Relaxed structures: PtAg5

In PtAg5, every Ag atom was replaced by Pd or Cd. Each began in the structure of PtAg5, and the atoms and the lattice relaxed within its symmetry.

PtAg5 (P-6m2), relaxed in rVV10 (VASP):
{"group": "P-6m2", "cell": {"a": 2.902, "c": 14.552}, "sites": [["Ag", "1d", "1/3", "2/3", 0.5], ["Ag", "2g", 0, 0, 0.3322], ["Ag", "2h", "1/3", "2/3", 0.1647], ["Pt", "1a", 0, 0, 0]]}

PtAg5 (P-6m2), relaxed in SCAN (VASP):
{"group": "P-6m2", "cell": {"a": 2.827, "c": 14.297}, "sites": [["Ag", "1d", "1/3", "2/3", 0.5], ["Ag", "2g", 0, 0, 0.3315], ["Ag", "2h", "1/3", "2/3", 0.1638], ["Pt", "1a", 0, 0, 0]]}

PtAg5 (P-6m2), relaxed in r2SCAN-L (VASP):
{"group": "P-6m2", "cell": {"a": 2.875, "c": 14.426}, "sites": [["Ag", "1d", "1/3", "2/3", 0.5], ["Ag", "2g", 0, 0, 0.3318], ["Ag", "2h", "1/3", "2/3", 0.164], ["Pt", "1a", 0, 0, 0]]}

PtAg5 (P-6m2), relaxed in LDA (SIESTA):
{"group": "P-6m2", "cell": {"a": 2.798, "c": 13.929}, "sites": [["Ag", "1d", "1/3", "2/3", 0.5], ["Ag", "2g", 0, 0, 0.3329], ["Ag", "2h", "1/3", "2/3", 0.1656], ["Pt", "1a", 0, 0, 0]]}

PtPd5 (P-6m2), relaxed in rVV10 (VASP):
{"group": "P-6m2", "cell": {"a": 2.794, "c": 14.107}, "sites": [["Pd", "1d", "1/3", "2/3", 0.5], ["Pd", "2g", 0, 0, 0.334], ["Pd", "2h", "1/3", "2/3", 0.1681], ["Pt", "1a", 0, 0, 0]]}

PtPd5 (P-6m2), relaxed in SCAN (VASP):
{"group": "P-6m2", "cell": {"a": 2.72, "c": 13.882}, "sites": [["Pd", "1d", "1/3", "2/3", 0.5], ["Pd", "2g", 0, 0, 0.3334], ["Pd", "2h", "1/3", "2/3", 0.1672], ["Pt", "1a", 0, 0, 0]]}

PtPd5 (P-6m2), relaxed in r2SCAN-L (VASP):
{"group": "P-6m2", "cell": {"a": 2.764, "c": 13.964}, "sites": [["Pd", "1d", "1/3", "2/3", 0.5], ["Pd", "2g", 0, 0, 0.3339], ["Pd", "2h", "1/3", "2/3", 0.1678], ["Pt", "1a", 0, 0, 0]]}

PtPd5 (P-6m2), relaxed in LDA (SIESTA):
{"group": "P-6m2", "cell": {"a": 2.701, "c": 13.59}, "sites": [["Pd", "1d", "1/3", "2/3", 0.5], ["Pd", "2g", 0, 0, 0.3341], ["Pd", "2h", "1/3", "2/3", 0.1681], ["Pt", "1a", 0, 0, 0]]}

PtCd5 (P-6m2), relaxed in PBEsol (our DFT code) (doubtful: two programs disagree under PBEsol):
{"group": "P-6m2", "cell": {"a": 3.053, "c": 14.301}, "sites": [["Cd", "1d", "1/3", "2/3", 0.5], ["Cd", "2g", 0, 0, 0.3248], ["Cd", "2h", "1/3", "2/3", 0.1509], ["Pt", "1a", 0, 0, 0]]}

PtCd5 (P-6m2), relaxed in rVV10 (VASP):
{"group": "P-6m2", "cell": {"a": 3.177, "c": 14.612}, "sites": [["Cd", "1d", "1/3", "2/3", 0.5], ["Cd", "2g", 0, 0, 0.3242], ["Cd", "2h", "1/3", "2/3", 0.1499], ["Pt", "1a", 0, 0, 0]]}

PtCd5 (P-6m2), relaxed in SCAN (VASP):
{"group": "P-6m2", "cell": {"a": 3.055, "c": 14.561}, "sites": [["Cd", "1d", "1/3", "2/3", 0.5], ["Cd", "2g", 0, 0, 0.322], ["Cd", "2h", "1/3", "2/3", 0.1484], ["Pt", "1a", 0, 0, 0]]}

PtCd5 (P-6m2), relaxed in r2SCAN-L (VASP):
{"group": "P-6m2", "cell": {"a": 3.137, "c": 14.415}, "sites": [["Cd", "1d", "1/3", "2/3", 0.5], ["Cd", "2g", 0, 0, 0.3243], ["Cd", "2h", "1/3", "2/3", 0.1497], ["Pt", "1a", 0, 0, 0]]}

PtCd5 (P-6m2), relaxed in LDA (SIESTA):
{"group": "P-6m2", "cell": {"a": 2.989, "c": 14.022}, "sites": [["Cd", "1d", "1/3", "2/3", 0.5], ["Cd", "2g", 0, 0, 0.327], ["Cd", "2h", "1/3", "2/3", 0.1542], ["Pt", "1a", 0, 0, 0]]}

PtPd5 (P-6m2), held on the lattice of PtAg5, relaxed in r2SCAN (our DFT code):
{"group": "P-6m2", "cell": {"a": 2.85, "c": 14.325}, "sites": [["Pd", "1d", "1/3", "2/3", 0.5], ["Pd", "2g", 0, 0, 0.3329], ["Pd", "2h", "1/3", "2/3", 0.166], ["Pt", "1a", 0, 0, 0]]}

PtPd5 (P-6m2), held on the lattice of PtAg5, relaxed in PBEsol (our DFT code):
{"group": "P-6m2", "cell": {"a": 2.823, "c": 14.133}, "sites": [["Pd", "1d", "1/3", "2/3", 0.5], ["Pd", "2g", 0, 0, 0.3332], ["Pd", "2h", "1/3", "2/3", 0.1664], ["Pt", "1a", 0, 0, 0]]}

PtPd5 (P-6m2), held on the lattice of PtAg5, relaxed in rVV10 (VASP):
{"group": "P-6m2", "cell": {"a": 2.902, "c": 14.552}, "sites": [["Pd", "1d", "1/3", "2/3", 0.5], ["Pd", "2g", 0, 0, 0.3332], ["Pd", "2h", "1/3", "2/3", 0.1667], ["Pt", "1a", 0, 0, 0]]}

PtPd5 (P-6m2), held on the lattice of PtAg5, relaxed in SCAN (VASP):
{"group": "P-6m2", "cell": {"a": 2.827, "c": 14.295}, "sites": [["Pd", "1d", "1/3", "2/3", 0.5], ["Pd", "2g", 0, 0, 0.3323], ["Pd", "2h", "1/3", "2/3", 0.1652], ["Pt", "1a", 0, 0, 0]]}

PtPd5 (P-6m2), held on the lattice of PtAg5, relaxed in r2SCAN-L (VASP):
{"group": "P-6m2", "cell": {"a": 2.875, "c": 14.426}, "sites": [["Pd", "1d", "1/3", "2/3", 0.5], ["Pd", "2g", 0, 0, 0.3329], ["Pd", "2h", "1/3", "2/3", 0.1661], ["Pt", "1a", 0, 0, 0]]}

PtPd5 (P-6m2), held on the lattice of PtAg5, relaxed in LDA (SIESTA):
{"group": "P-6m2", "cell": {"a": 2.797, "c": 13.928}, "sites": [["Pd", "1d", "1/3", "2/3", 0.5], ["Pd", "2g", 0, 0, 0.3335], ["Pd", "2h", "1/3", "2/3", 0.167], ["Pt", "1a", 0, 0, 0]]}
